Relaxed structures: LaZnPO

One point defect at a time was put into strained LaZnPO: O vacancy; P vacancy; Zn vacancy. The perfect cell has 32 atoms. Its lattice was held, and the atoms relaxed.

LaZnPO (P4/nmm), under -2.4% of biaxial strain in the (001) plane (on the ordered crystal's own axes), relaxed in PBE (VASP):
{"group": "P4/nmm", "origin": 2, "cell": {"a": 3.948, "c": 9.129}, "sites": [["La", "2c", 0.25, 0.25, 0.1407], ["O", "2a", 0.25, 0.75, 0], ["P", "2c", 0.25, 0.25, 0.6639], ["Zn", "2b", 0.25, 0.75, 0.5]]}

A neutral O vacancy in LaZnPO (P4/nmm), under -2.4% of biaxial strain in the (001) plane (on the ordered crystal's own axes), 32-atom cell, spin-polarized, relaxed in PBE (VASP):
{"group": "I-4m2", "cell": {"a": 7.897, "c": 18.257}, "sites": [["La", "8i", 0, 0.2416, 0.827], ["La", "8i", 0, 0.2466, 0.3198], ["O", "2c", 0, 0.5, 0.25], ["O", "4e", 0, 0, 0.2482], ["O", "8h", 0.2401, 0.2599, 0.75], ["P", "8i", 0, 0.25, 0.082], ["P", "8i", 0, 0.2516, 0.5821], ["Zn", "2a", 0, 0, 0], ["Zn", "2b", 0, 0, 0.5], ["Zn", "4f", 0, 0.5, 0.0012], ["Zn", "8g", 0.2495, 0.2495, 0.5]]}

A neutral P vacancy in LaZnPO (P4/nmm), under -2.4% of biaxial strain in the (001) plane (on the ordered crystal's own axes), 32-atom cell, spin-polarized, relaxed in PBE (VASP):
{"group": "I4mm", "cell": {"a": 7.897, "c": 18.257}, "sites": [["La", "2a", 0, 0, 0.0729], ["La", "2a", 0, 0, 0.5668], ["La", "4b", 0, 0.5, 0.0701], ["La", "8c", 0.2458, 0.2458, 0.9286], ["O", "8d", 0, 0.249, 0.0006], ["O", "8d", 0, 0.2493, 0.4964], ["P", "2a", 0, 0, 0.8298], ["P", "4b", 0, 0.5, 0.3316], ["P", "8c", 0.2475, 0.2475, 0.169], ["Zn", "8d", 0, 0.236, 0.2562], ["Zn", "8d", 0, 0.2536, 0.7481]]}

A neutral Zn vacancy in LaZnPO (P4/nmm), under -2.4% of biaxial strain in the (001) plane (on the ordered crystal's own axes), 32-atom cell, spin-polarized, relaxed in PBE (VASP):
{"group": "I-4m2", "cell": {"a": 7.897, "c": 18.257}, "sites": [["La", "8i", 0, 0.2487, 0.1803], ["La", "8i", 0, 0.2521, 0.6793], ["O", "2c", 0, 0.5, 0.25], ["O", "2d", 0, 0.5, 0.75], ["O", "4e", 0, 0, 0.2514], ["O", "8h", 0.2497, 0.2503, 0.75], ["P", "8i", 0, 0.2476, 0.9165], ["P", "8i", 0, 0.2531, 0.4216], ["Zn", "2b", 0, 0, 0.5], ["Zn", "4f", 0, 0.5, 0.5055], ["Zn", "8g", 0.2333, 0.2333, 0]]}
